Relaxed structures: ZrTiSn

Films of ZrTiSn with (10-10) faces were cut to different thicknesses. Each has the bulk's composition, and bare surfaces. Indices refer to the conventional cell of the ordered crystal (P-62m). The in-plane lattice was held at the bulk's, and all atoms relaxed.

The (10-10) surface of ZrTiSn (P-62m), 6.4 Å film, relaxed in r2SCAN:
9
Lattice="7.4787 0 0 0 3.8783 0 0 0 18.1811" pbc="T T F"
Zr 5.257 0 6.677
Sn 0.035 1.939 6.861
Ti 2.863 1.939 7.309
Zr 0.651 0 9.091
Sn 3.615 0 9.091
Ti 5.6 1.939 9.091
Ti 2.863 1.939 10.872
Sn 0.035 1.939 11.32
Zr 5.257 0 11.504

The (10-10) surface of ZrTiSn (P-62m), 6.4 Å film, relaxed in PBEsol:
9
Lattice="7.4296 0 0 0 3.8206 0 0 0 18.1811" pbc="T T F"
Zr 5.199 0 6.693
Sn 0.031 1.91 6.865
Ti 2.818 1.91 7.335
Zr 0.691 0 9.091
Sn 3.62 0 9.091
Ti 5.597 1.91 9.091
Ti 2.818 1.91 10.846
Sn 0.031 1.91 11.316
Zr 5.199 0 11.488

The (10-10) surface of ZrTiSn (P-62m), 12.9 Å film, relaxed in r2SCAN:
18
Lattice="7.4787 0 0 0 3.8783 0 0 0 24.6156" pbc="T T F"
Zr 5.274 0 6.695
Sn 0.061 1.939 6.767
Ti 2.829 1.939 7.415
Zr 0.708 0 9
Ti 5.635 1.939 8.992
Sn 3.698 0 9.133
Ti 2.766 1.939 10.774
Sn 7.455 1.939 11.183
Zr 5.228 0 11.713
Zr 1.489 0 12.902
Sn 3.715 1.939 13.432
Ti 6.506 1.939 13.841
Sn 7.438 0 15.483
Zr 4.447 0 15.616
Ti 1.895 1.939 15.624
Ti 6.568 1.939 17.2
Sn 3.801 1.939 17.849
Zr 1.535 0 17.921

The (10-10) surface of ZrTiSn (P-62m), 12.9 Å film, relaxed in PBEsol:
18
Lattice="7.4296 0 0 0 3.8206 0 0 0 24.6156" pbc="T T F"
Zr 5.206 0 6.735
Sn 0.057 1.91 6.783
Ti 2.8 1.91 7.452
Zr 0.722 0 9.012
Ti 5.62 1.91 8.997
Sn 3.686 0 9.171
Ti 2.741 1.91 10.803
Sn 7.406 1.91 11.18
Zr 5.195 0 11.725
Zr 1.481 0 12.89
Sn 3.691 1.91 13.436
Ti 6.456 1.91 13.813
Sn 7.401 0 15.445
Zr 4.437 0 15.604
Ti 1.905 1.91 15.619
Ti 6.515 1.91 17.163
Sn 3.772 1.91 17.833
Zr 1.491 0 17.88

The (10-10) surface of ZrTiSn (P-62m), 19.3 Å film, relaxed in r2SCAN:
27
Lattice="7.4787 0 0 0 3.8783 0 0 0 31.0501" pbc="T T F"
Zr 5.282 0 6.675
Sn 0.066 1.939 6.751
Ti 2.832 1.939 7.397
Zr 0.712 0 8.988
Ti 5.642 1.939 8.977
Sn 3.705 0 9.11
Ti 2.763 1.939 10.738
Sn 7.458 1.939 11.18
Zr 5.24 0 11.679
Zr 1.491 0 12.904
Sn 3.731 1.939 13.379
Ti 6.522 1.939 13.861
Zr 4.455 0 15.525
Sn 7.466 0 15.525
Ti 1.893 1.939 15.525
Ti 6.522 1.939 17.189
Sn 3.731 1.939 17.671
Zr 1.491 0 18.147
Zr 5.24 0 19.371
Sn 7.458 1.939 19.87
Ti 2.763 1.939 20.312
Sn 3.705 0 21.94
Zr 0.712 0 22.062
Ti 5.642 1.939 22.073
Ti 2.832 1.939 23.653
Sn 0.066 1.939 24.299
Zr 5.282 0 24.376

The (10-10) surface of ZrTiSn (P-62m), 19.3 Å film, relaxed in PBEsol:
27
Lattice="7.4296 0 0 0 3.8206 0 0 0 31.0501" pbc="T T F"
Zr 5.214 0 6.736
Sn 0.062 1.91 6.791
Ti 2.803 1.91 7.454
Zr 0.727 0 9.024
Ti 5.627 1.91 9.006
Sn 3.693 0 9.167
Ti 2.734 1.91 10.784
Sn 7.409 1.91 11.201
Zr 5.208 0 11.709
Zr 1.479 0 12.922
Sn 3.707 1.91 13.395
Ti 6.475 1.91 13.858
Zr 4.43 0 15.525
Sn 7.416 0 15.525
Ti 1.893 1.91 15.525
Ti 6.475 1.91 17.192
Sn 3.707 1.91 17.656
Zr 1.479 0 18.128
Zr 5.208 0 19.342
Sn 7.409 1.91 19.849
Ti 2.734 1.91 20.267
Sn 3.693 0 21.883
Zr 0.727 0 22.027
Ti 5.627 1.91 22.044
Ti 2.803 1.91 23.596
Zr 5.214 0 24.314
Sn 0.062 1.91 24.259
